Crystal record: Os2HgZn4Ga (R-3m)

Os2HgZn4Ga was built from Os2CdZn4Ga (R-3m; itself made from Fe2CoGa by substitution) by replacing Cd by Hg.

How was it computed?
We optimised the atoms and lattice with plane-wave PBE in GPAW, keeping the symmetry. For comparison we relaxed it with the machine-learned potential PET-OMAD-S.

Computing times, on virtual CPUs of a shared server
Method | k-points | One run
PBE (GPAW) | 10×10×10 | 3.7 min on 8 CPUs
PET-OMAD-S | n/a | under 1 s on 1 CPU
One run is the wall time to compute the 8-atom cell from scratch, at fixed geometry with those k-points, plus any analysis of its bands, orbitals and charges, which differs between methods.

A machine-learned potential finds that this structure, once disturbed, distorts and gains at least 200 meV per atom. The density of states is a broadened average over interpolated bands, and can be 20% or more from the value at the Fermi level itself.

What does the calculation predict?
Property | PBE | PET-OMAD-S
Formation energy (eV/atom) | 0.394 | 0.373
Volume per atom (Å³) | 15.09 | 14.38
Density of states at E_F (states/eV per atom) | 0.42 | n/a

It has no band gap in PBE, and the states at the Fermi level are mainly Os d.

What is known of its stability?
At 0 K, PET-OMAD-S finds it unstable against strain. In PBE it is unstable against its elements.

Where are the atoms?
The crystal is trigonal, R-3m (No. 166, hexagonal axes), with a = 4.391 Å, c = 21.688 Å. Its sites are Zn 6c (0, 0, 0.3735), 6c (0, 0, 0.1225); Ga 3a (0, 0, 0); Hg 3b (0, 0, 1/2); Os 6c (0, 0, 0.2529).